Hexagonal Ru2Ga from first principles

Ru2Ga was built from Ni2Ga (P63/mmc) by replacing Ni by Ru.

The geometry is from PBEsol (GPAW, 600 eV cutoff) under symmetry constraints. Single-point runs followed with LDA (VASP). Values from the machine-learned potential MACE-MPA-0 follow a separate relaxation.

Computing times, on virtual CPUs of a shared server
Method | k-points | One run
PBEsol (GPAW) | 10×10×7 | 2.6 min on 2 CPUs
LDA (VASP) | 10×10×7 | not given
MACE-MPA-0 | n/a | under 1 s on 1 CPU
One run is the wall time to compute the 6-atom cell from scratch, at fixed geometry with those k-points, plus any analysis of its bands, orbitals and charges, which differs between methods.

A machine-learned potential finds that this structure, once disturbed, distorts and gains at least 83 meV per atom. The density of states is a broadened average over interpolated bands, and can be 20% or more from the value at the Fermi level itself. Bulk Ru2Ga was computed with parallel spins. At its relaxed geometry under PBEsol, one antiparallel start ends about 35 meV per magnetic atom higher, and no other order was tried.

Property | PBEsol | MACE-MPA-0 | LDA
Formation energy (eV/atom) | 0.062 | 0.031 | n/a
Spin moment per atom (μB) | 0.37 | n/a | 0.28
Volume per atom (Å³) | 13.75 | 14.09 | n/a
Bulk modulus (GPa) | n/a | 257 | n/a
Density of states at E_F (states/eV per atom) | 1.09 | n/a | 1.36

It has no band gap in PBEsol, and the states at the Fermi level are mainly Ru d.

At 0 K, MACE-MPA-0 finds it unstable, with imaginary vibration at the zone centre (down to 84i cm⁻¹). In PBEsol it is unstable against its elements.

The crystal is hexagonal (P63/mmc). Its primitive cell in extended XYZ format, in Å:
6
Lattice="4.3375 0 0 -2.1687 3.7564 0 0 0 5.0648" pbc="T T T"
Ru 0 0 0
Ru 2.169 1.252 1.266
Ru 0 2.504 3.799
Ru 0 0 2.532
Ga 0 2.504 1.266
Ga 2.169 1.252 3.799